Relaxed structures: Ti2TaV3C4

Hydrostatic pressure was applied to Ti2TaV3C4. The atoms and the lattice relaxed at each pressure.

Ti2TaV3C4 (P-3m1), spin-polarized, unstable to distortion according to a learned potential, relaxed in PBEsol:
{"group": "P-3m1", "cell": {"a": 3.017, "c": 14.412}, "sites": [["C", "2d", "1/3", "2/3", 0.095], ["C", "2d", "1/3", "2/3", 0.4177], ["Ta", "1a", 0, 0, 0], ["Ti", "2d", "1/3", "2/3", 0.6568], ["V", "1b", 0, 0, 0.5], ["V", "2d", "1/3", "2/3", 0.8372]]}

Ti2TaV3C4 (P-3m1), spin-polarized, unstable to distortion according to a learned potential, relaxed in r2SCAN+rVV10:
{"group": "P-3m1", "cell": {"a": 3.036, "c": 14.465}, "sites": [["C", "2d", "1/3", "2/3", 0.0945], ["C", "2d", "1/3", "2/3", 0.4173], ["Ta", "1a", 0, 0, 0], ["Ti", "2d", "1/3", "2/3", 0.6566], ["V", "1b", 0, 0, 0.5], ["V", "2d", "1/3", "2/3", 0.8371]]}

Ti2TaV3C4 (P-3m1), spin-polarized, unstable to distortion according to a learned potential, relaxed in HSE06:
{"group": "P-3m1", "cell": {"a": 3.032, "c": 14.434}, "sites": [["C", "2d", "1/3", "2/3", 0.0942], ["C", "2d", "1/3", "2/3", 0.4181], ["Ta", "1a", 0, 0, 0], ["Ti", "2d", "1/3", "2/3", 0.6541], ["V", "1b", 0, 0, 0.5], ["V", "2d", "1/3", "2/3", 0.8372]]}

Ti2TaV3C4 (P-3m1), at 4 GPa, spin-polarized, relaxed in r2SCAN:
{"group": "P-3m1", "cell": {"a": 3.024, "c": 14.395}, "sites": [["C", "2d", "1/3", "2/3", 0.095], ["C", "2d", "1/3", "2/3", 0.4172], ["Ta", "1a", 0, 0, 0], ["Ti", "2d", "1/3", "2/3", 0.6571], ["V", "1b", 0, 0, 0.5], ["V", "2d", "1/3", "2/3", 0.8364]]}

Ti2TaV3C4 (P-3m1), at 4 GPa, spin-polarized, relaxed in PBEsol:
{"group": "P-3m1", "cell": {"a": 2.997, "c": 14.317}, "sites": [["C", "2d", "1/3", "2/3", 0.0955], ["C", "2d", "1/3", "2/3", 0.4175], ["Ta", "1a", 0, 0, 0], ["Ti", "2d", "1/3", "2/3", 0.6578], ["V", "1b", 0, 0, 0.5], ["V", "2d", "1/3", "2/3", 0.836]]}

Ti2TaV3C4 (P-3m1), at 4 GPa, spin-polarized, relaxed in r2SCAN+rVV10:
{"group": "P-3m1", "cell": {"a": 3.017, "c": 14.364}, "sites": [["C", "2d", "1/3", "2/3", 0.095], ["C", "2d", "1/3", "2/3", 0.4171], ["Ta", "1a", 0, 0, 0], ["Ti", "2d", "1/3", "2/3", 0.6575], ["V", "1b", 0, 0, 0.5], ["V", "2d", "1/3", "2/3", 0.8361]]}

Ti2TaV3C4 (P-3m1), at 4 GPa, spin-polarized, relaxed in HSE06:
{"group": "P-3m1", "cell": {"a": 3.012, "c": 14.329}, "sites": [["C", "2d", "1/3", "2/3", 0.0949], ["C", "2d", "1/3", "2/3", 0.4179], ["Ta", "1a", 0, 0, 0], ["Ti", "2d", "1/3", "2/3", 0.6551], ["V", "1b", 0, 0, 0.5], ["V", "2d", "1/3", "2/3", 0.836]]}

Ti2TaV3C4 (P-3m1), at 8 GPa, spin-polarized, relaxed in r2SCAN:
{"group": "P-3m1", "cell": {"a": 3.006, "c": 14.304}, "sites": [["C", "2d", "1/3", "2/3", 0.0955], ["C", "2d", "1/3", "2/3", 0.417], ["Ta", "1a", 0, 0, 0], ["Ti", "2d", "1/3", "2/3", 0.6579], ["V", "1b", 0, 0, 0.5], ["V", "2d", "1/3", "2/3", 0.8355]]}

Ti2TaV3C4 (P-3m1), at 8 GPa, spin-polarized, relaxed in PBEsol:
{"group": "P-3m1", "cell": {"a": 2.978, "c": 14.235}, "sites": [["C", "2d", "1/3", "2/3", 0.096], ["C", "2d", "1/3", "2/3", 0.4174], ["Ta", "1a", 0, 0, 0], ["Ti", "2d", "1/3", "2/3", 0.6586], ["V", "1b", 0, 0, 0.5], ["V", "2d", "1/3", "2/3", 0.835]]}

Ti2TaV3C4 (P-3m1), at 8 GPa, spin-polarized, relaxed in r2SCAN+rVV10:
{"group": "P-3m1", "cell": {"a": 2.999, "c": 14.275}, "sites": [["C", "2d", "1/3", "2/3", 0.0955], ["C", "2d", "1/3", "2/3", 0.417], ["Ta", "1a", 0, 0, 0], ["Ti", "2d", "1/3", "2/3", 0.6583], ["V", "1b", 0, 0, 0.5], ["V", "2d", "1/3", "2/3", 0.8352]]}

Ti2TaV3C4 (P-3m1), at 8 GPa, spin-polarized, relaxed in HSE06:
{"group": "P-3m1", "cell": {"a": 2.992, "c": 14.251}, "sites": [["C", "2d", "1/3", "2/3", 0.0957], ["C", "2d", "1/3", "2/3", 0.4177], ["Ta", "1a", 0, 0, 0], ["Ti", "2d", "1/3", "2/3", 0.6561], ["V", "1b", 0, 0, 0.5], ["V", "2d", "1/3", "2/3", 0.835]]}

Ti2TaV3C4 (P-3m1), at 12 GPa, spin-polarized, relaxed in r2SCAN:
{"group": "P-3m1", "cell": {"a": 2.989, "c": 14.221}, "sites": [["C", "2d", "1/3", "2/3", 0.0959], ["C", "2d", "1/3", "2/3", 0.4169], ["Ta", "1a", 0, 0, 0], ["Ti", "2d", "1/3", "2/3", 0.6586], ["V", "1b", 0, 0, 0.5], ["V", "2d", "1/3", "2/3", 0.8347]]}

Ti2TaV3C4 (P-3m1), at 12 GPa, spin-polarized, relaxed in PBEsol:
{"group": "P-3m1", "cell": {"a": 2.96, "c": 14.162}, "sites": [["C", "2d", "1/3", "2/3", 0.0964], ["C", "2d", "1/3", "2/3", 0.4172], ["Ta", "1a", 0, 0, 0], ["Ti", "2d", "1/3", "2/3", 0.6594], ["V", "1b", 0, 0, 0.5], ["V", "2d", "1/3", "2/3", 0.8341]]}

Ti2TaV3C4 (P-3m1), at 12 GPa, spin-polarized, relaxed in r2SCAN+rVV10:
{"group": "P-3m1", "cell": {"a": 2.982, "c": 14.196}, "sites": [["C", "2d", "1/3", "2/3", 0.096], ["C", "2d", "1/3", "2/3", 0.4169], ["Ta", "1a", 0, 0, 0], ["Ti", "2d", "1/3", "2/3", 0.6589], ["V", "1b", 0, 0, 0.5], ["V", "2d", "1/3", "2/3", 0.8345]]}

Ti2TaV3C4 (P-3m1), at 12 GPa, spin-polarized, relaxed in HSE06:
{"group": "P-3m1", "cell": {"a": 2.975, "c": 14.174}, "sites": [["C", "2d", "1/3", "2/3", 0.0961], ["C", "2d", "1/3", "2/3", 0.4175], ["Ta", "1a", 0, 0, 0], ["Ti", "2d", "1/3", "2/3", 0.6569], ["V", "1b", 0, 0, 0.5], ["V", "2d", "1/3", "2/3", 0.8343]]}

Ti2TaV3C4 (P-3m1), at 16 GPa, spin-polarized, relaxed in r2SCAN:
{"group": "P-3m1", "cell": {"a": 2.973, "c": 14.148}, "sites": [["C", "2d", "1/3", "2/3", 0.0964], ["C", "2d", "1/3", "2/3", 0.4168], ["Ta", "1a", 0, 0, 0], ["Ti", "2d", "1/3", "2/3", 0.6592], ["V", "1b", 0, 0, 0.5], ["V", "2d", "1/3", "2/3", 0.834]]}

Ti2TaV3C4 (P-3m1), at 16 GPa, spin-polarized, relaxed in PBEsol:
{"group": "P-3m1", "cell": {"a": 2.944, "c": 14.096}, "sites": [["C", "2d", "1/3", "2/3", 0.0967], ["C", "2d", "1/3", "2/3", 0.4171], ["Ta", "1a", 0, 0, 0], ["Ti", "2d", "1/3", "2/3", 0.6601], ["V", "1b", 0, 0, 0.5], ["V", "2d", "1/3", "2/3", 0.8332]]}

Ti2TaV3C4 (P-3m1), at 16 GPa, spin-polarized, relaxed in r2SCAN+rVV10:
{"group": "P-3m1", "cell": {"a": 2.966, "c": 14.125}, "sites": [["C", "2d", "1/3", "2/3", 0.0964], ["C", "2d", "1/3", "2/3", 0.4167], ["Ta", "1a", 0, 0, 0], ["Ti", "2d", "1/3", "2/3", 0.6595], ["V", "1b", 0, 0, 0.5], ["V", "2d", "1/3", "2/3", 0.8337]]}

Ti2TaV3C4 (P-3m1), at 16 GPa, spin-polarized, relaxed in HSE06:
{"group": "P-3m1", "cell": {"a": 2.96, "c": 14.099}, "sites": [["C", "2d", "1/3", "2/3", 0.0965], ["C", "2d", "1/3", "2/3", 0.4174], ["Ta", "1a", 0, 0, 0], ["Ti", "2d", "1/3", "2/3", 0.6576], ["V", "1b", 0, 0, 0.5], ["V", "2d", "1/3", "2/3", 0.8336]]}
